Relaxed structures: CrPt6Sb

One point defect at a time was put into CrPt6Sb: Sb vacancy; Cr-on-Sb antisite; Pt vacancy (next to 2 Cr, 8 Pt and 2 Sb). The perfect cell has 32 atoms. Its lattice was held, and the atoms relaxed.

A neutral Sb vacancy in CrPt6Sb (P4/mmm), 32-atom cell, spin-polarized, relaxed in PBEsol:
{"group": "I4/mmm", "cell": {"a": 7.877, "c": 15.909}, "sites": [["Cr", "4d", 0, 0.5, 0.25], ["Cr", "4e", 0, 0, 0.248], ["Pt", "8f", 0.25, 0.25, 0.25], ["Pt", "8h", 0.2405, 0.2405, 0], ["Pt", "16n", 0, 0.2452, 0.1295], ["Pt", "16n", 0, 0.251, 0.3697], ["Sb", "2b", 0, 0, 0.5], ["Sb", "4c", 0, 0.5, 0]]}

A neutral Sb vacancy in CrPt6Sb (P4/mmm), 32-atom cell, spin-polarized, relaxed in r2SCAN:
{"group": "I4/mmm", "cell": {"a": 7.924, "c": 16.039}, "sites": [["Cr", "4d", 0, 0.5, 0.25], ["Cr", "4e", 0, 0, 0.249], ["Pt", "8f", 0.25, 0.25, 0.25], ["Pt", "8h", 0.2407, 0.2407, 0], ["Pt", "16n", 0, 0.2445, 0.1281], ["Pt", "16n", 0, 0.2513, 0.3713], ["Sb", "2b", 0, 0, 0.5], ["Sb", "4c", 0, 0.5, 0]]}

A neutral Cr-on-Sb antisite in CrPt6Sb (P4/mmm), 32-atom cell, spin-polarized, relaxed in PBEsol:
{"group": "I4/mmm", "cell": {"a": 7.877, "c": 15.909}, "sites": [["Cr", "2a", 0, 0, 0], ["Cr", "4d", 0, 0.5, 0.25], ["Cr", "4e", 0, 0, 0.2491], ["Pt", "8f", 0.25, 0.25, 0.25], ["Pt", "8h", 0.245, 0.245, 0], ["Pt", "16n", 0, 0.2457, 0.1286], ["Pt", "16n", 0, 0.251, 0.3693], ["Sb", "2b", 0, 0, 0.5], ["Sb", "4c", 0, 0.5, 0]]}

A neutral Cr-on-Sb antisite in CrPt6Sb (P4/mmm), 32-atom cell, spin-polarized, relaxed in r2SCAN:
{"group": "I4/mmm", "cell": {"a": 7.924, "c": 16.039}, "sites": [["Cr", "2a", 0, 0, 0], ["Cr", "4d", 0, 0.5, 0.25], ["Cr", "4e", 0, 0, 0.2486], ["Pt", "8f", 0.25, 0.25, 0.25], ["Pt", "8h", 0.2478, 0.2478, 0], ["Pt", "16n", 0, 0.2463, 0.1273], ["Pt", "16n", 0, 0.2508, 0.37], ["Sb", "2b", 0, 0, 0.5], ["Sb", "4c", 0, 0.5, 0]]}

A neutral Pt vacancy (next to 2 Cr, 8 Pt and 2 Sb) in CrPt6Sb (P4/mmm), 32-atom cell, spin-polarized, relaxed in PBEsol:
{"group": "Imm2", "cell": {"a": 7.877, "b": 7.877, "c": 15.909}, "sites": [["Cr", "4c", 0.2412, 0.5, 0.2525], ["Cr", "4c", 0.2475, 0, 0.2497], ["Pt", "2a", 0, 0, 0.1258], ["Pt", "2a", 0, 0, 0.3678], ["Pt", "2a", 0, 0, 0.635], ["Pt", "2a", 0, 0, 0.8659], ["Pt", "2b", 0, 0.5, 0.1311], ["Pt", "2b", 0, 0.5, 0.6316], ["Pt", "2b", 0, 0.5, 0.8713], ["Pt", "4d", 0, 0.2457, 0.9993], ["Pt", "4d", 0, 0.2472, 0.5017], ["Pt", "4d", 0, 0.2531, 0.7514], ["Pt", "4d", 0, 0.2545, 0.2518], ["Pt", "8e", 0.2457, 0.255, 0.3695], ["Pt", "8e", 0.2492, 0.2506, 0.1317], ["Sb", "4c", 0.2384, 0.5, 0.4913], ["Sb", "4c", 0.2481, 0.5, 0.001]]}

A neutral Pt vacancy (next to 2 Cr, 8 Pt and 2 Sb) in CrPt6Sb (P4/mmm), 32-atom cell, spin-polarized, relaxed in r2SCAN:
{"group": "Imm2", "cell": {"a": 7.924, "b": 7.924, "c": 16.039}, "sites": [["Cr", "4c", 0.2407, 0, 0.2541], ["Cr", "4c", 0.2457, 0.5, 0.2494], ["Pt", "2a", 0, 0, 0.1338], ["Pt", "2a", 0, 0, 0.6324], ["Pt", "2a", 0, 0, 0.8687], ["Pt", "2b", 0, 0.5, 0.1152], ["Pt", "2b", 0, 0.5, 0.3731], ["Pt", "2b", 0, 0.5, 0.6329], ["Pt", "2b", 0, 0.5, 0.87], ["Pt", "4d", 0, 0.2381, 0.9979], ["Pt", "4d", 0, 0.2428, 0.5018], ["Pt", "4d", 0, 0.2483, 0.7515], ["Pt", "4d", 0, 0.2533, 0.2516], ["Pt", "8e", 0.2455, 0.2441, 0.3698], ["Pt", "8e", 0.2489, 0.2474, 0.1315], ["Sb", "4c", 0.2427, 0, 0.4908], ["Sb", "4c", 0.2467, 0.5, 0.5026]]}
